Relaxed structures: Ge2Se3

In Ge2Se3, a fraction x of the Ge atoms was replaced by Pb. Every composition used one cell of 10 atoms with 4 of these sites, and the atoms and the lattice relaxed.

Ge2Se3 (C2/m), relaxed in rev-vdW-DF2 (VASP):
{"group": "C2/m", "cell": {"a": 6.514, "b": 3.757, "c": 9.344, "beta": 103.3}, "sites": [["Ge", "4i", 0.1022, 0.5, 0.8083], ["Se", "2a", 0, 0, 0], ["Se", "4i", 0.217, 0, 0.6505]]}

Pb2Se3 (C2/m), relaxed in rev-vdW-DF2 (VASP):
{"group": "C2/m", "cell": {"a": 7.678, "b": 4.378, "c": 9.533, "beta": 110.43}, "sites": [["Pb", "4i", 0.218, 0, 0.7973], ["Se", "2a", 0, 0, 0], ["Se", "4i", 0.0252, 0.5, 0.3802]]}
